Relaxed structures: HfTa2O6

Films of HfTa2O6 with (100) faces were cut to different thicknesses. Each has the bulk's composition, and bare surfaces. Indices refer to the conventional cell of the ordered crystal (I4/mmm). On the cubic axes of the simpler crystal in which Ta and Hf aren't told apart, (100) is of the type {110}. The in-plane lattice was held at the bulk's, and all atoms relaxed.

The (100) surface of HfTa2O6 (I4/mmm), 3.5 Å film, relaxed in PBEsol (VASP):
18
Lattice="14.7891 0 0 0 3.537 0 0 0 14.7684" pbc="T T F"
O 3.758 0 6.3
O 11.031 0 6.3
O 6.039 0 6.424
O 8.75 0 6.424
O 1.18 0 6.46
O 13.609 0 6.46
Hf 0 1.768 6.905
Ta 4.843 1.768 6.895
Ta 9.947 1.768 6.895
Ta 2.552 0 7.874
Hf 7.395 0 7.864
Ta 12.237 0 7.874
O 1.355 1.768 8.345
O 6.214 1.768 8.309
O 8.575 1.768 8.309
O 13.434 1.768 8.345
O 3.637 1.768 8.469
O 11.152 1.768 8.469

The (100) surface of HfTa2O6 (I4/mmm), 5.3 Å film, relaxed in PBEsol (VASP):
27
Lattice="14.7891 0 0 0 3.537 0 0 0 16.5369" pbc="T T F"
O 1.21 0 6.534
O 3.764 0 6.486
O 6.096 0 6.478
O 8.693 0 6.478
O 11.025 0 6.486
O 13.579 0 6.534
Ta 4.925 1.768 6.629
Ta 9.864 1.768 6.629
Hf 0 1.768 6.657
Ta 2.496 0 8.268
Hf 7.395 0 8.268
Ta 12.293 0 8.268
O 1.265 1.768 8.268
O 3.748 1.768 8.268
O 6.124 1.768 8.268
O 8.665 1.768 8.268
O 11.041 1.768 8.268
O 13.524 1.768 8.268
Hf 0 1.768 9.88
Ta 4.925 1.768 9.907
Ta 9.864 1.768 9.907
O 1.21 0 10.003
O 13.579 0 10.003
O 3.764 0 10.051
O 6.096 0 10.059
O 8.693 0 10.059
O 11.025 0 10.051

The (100) surface of HfTa2O6 (I4/mmm), 7.1 Å film, relaxed in PBEsol (VASP):
36
Lattice="14.7891 0 0 0 3.537 0 0 0 18.3053" pbc="T T F"
O 1.213 0 6.235
O 13.576 0 6.235
O 3.833 0 6.316
O 10.956 0 6.316
Hf 0 1.768 6.515
O 6.084 0 6.664
O 8.705 0 6.664
Ta 4.87 1.768 6.903
Ta 9.919 1.768 6.903
Ta 2.488 0 7.824
Ta 12.301 0 7.824
O 1.252 1.768 8.067
O 13.537 1.768 8.067
Hf 7.395 0 8.229
O 3.59 1.768 8.412
O 11.199 1.768 8.412
O 6.125 1.768 8.5
O 8.665 1.768 8.5
O 1.27 0 9.805
O 13.519 0 9.805
O 3.804 0 9.893
O 10.985 0 9.893
Hf 0 1.768 10.076
O 6.143 0 10.238
O 8.646 0 10.238
Ta 4.906 1.768 10.481
Ta 9.883 1.768 10.481
Ta 2.525 0 11.402
Ta 12.264 0 11.402
O 1.311 1.768 11.641
O 13.478 1.768 11.641
Hf 7.395 0 11.79
O 3.561 1.768 11.99
O 11.228 1.768 11.99
O 6.182 1.768 12.07
O 8.607 1.768 12.07
